CsPbBr2Cl (Cmc21)

This crystal was built from CsPbBr3 (Cmcm) by replacing 33.3% of the Br by Cl in an ordered pattern.

HSE06: hybrid DFT (our DFT code), gave the structure
r2SCAN: meta-GGA DFT (our DFT code), relaxed for itself
r2SCAN+SOC: meta-GGA DFT (our DFT code), relaxed for itself

Computing times, on virtual CPUs of a shared AMD EPYC server
Method | k-points | One run
HSE06 (our DFT code) | 5×5×2 | 91 s on 2 CPUs
r2SCAN (our DFT code) | 6×6×2 | 1.7 min on 1 CPU
r2SCAN+SOC (our DFT code) | 6×6×2 | 1.8 min on 2 CPUs
B3LYP (PySCF) | 3×3×1 | not given
One run is the wall time to compute the 10-atom cell from scratch, at fixed geometry with those k-points, plus any analysis of its bands, orbitals and charges, which differs between methods. Semilocal runs correct the energies, forces and stresses of HSE06 (our DFT code) for a coarse k-mesh, and a single run's time leaves them out.

The formation energy's elemental references include the Br2 molecule. The HSE06 k-mesh is coarse, which can put its gap about 0.05 eV off.

data_CsPbBr2Cl
_symmetry_space_group_name_H-M 'Cmc21'
_symmetry_Int_Tables_number 36
_cell_length_a 4.453
_cell_length_b 14.883
_cell_length_c 11.533
_cell_angle_alpha 90
_cell_angle_beta 90
_cell_angle_gamma 90
loop_
_atom_site_label
_atom_site_fract_x
_atom_site_fract_y
_atom_site_fract_z
Br1 0 0.0584 0.2478
Cl1 0 0.3685 0.4551
Br2 0 0.3694 0.0443
Cs1 0 0.2485 0.7546
Pb1 0 0.0063 0.9982

Cs has 5 Br at 3.64 to 3.79 and 3 Cl at 3.65 to 3.89 Å; Pb has 4 Br at 2.98 to 3.07 and 2 Cl at 2.95 Å.

At 0 K, HSE06 finds no imaginary vibration at the zone centre. Its HSE06 energy of mixing from CsPbBr3 and CsPbCl3 in the Cmcm structure is +6 meV/atom.

Band gap (eV): HSE06 gives 3.72, r2SCAN gives 3.26, r2SCAN+SOC gives 2.43
Formation energy (eV/atom): HSE06 gives −1.505, r2SCAN gives −1.658, r2SCAN+SOC gives −1.597
Volume per atom (Å³): HSE06 gives 38.22, r2SCAN gives 37.09, r2SCAN+SOC gives 36.99
Harmonic-mean electron mass (m_e): r2SCAN gives 0.610
Harmonic-mean hole mass (m_e): r2SCAN gives 0.62

In HSE06 the gap is indirect.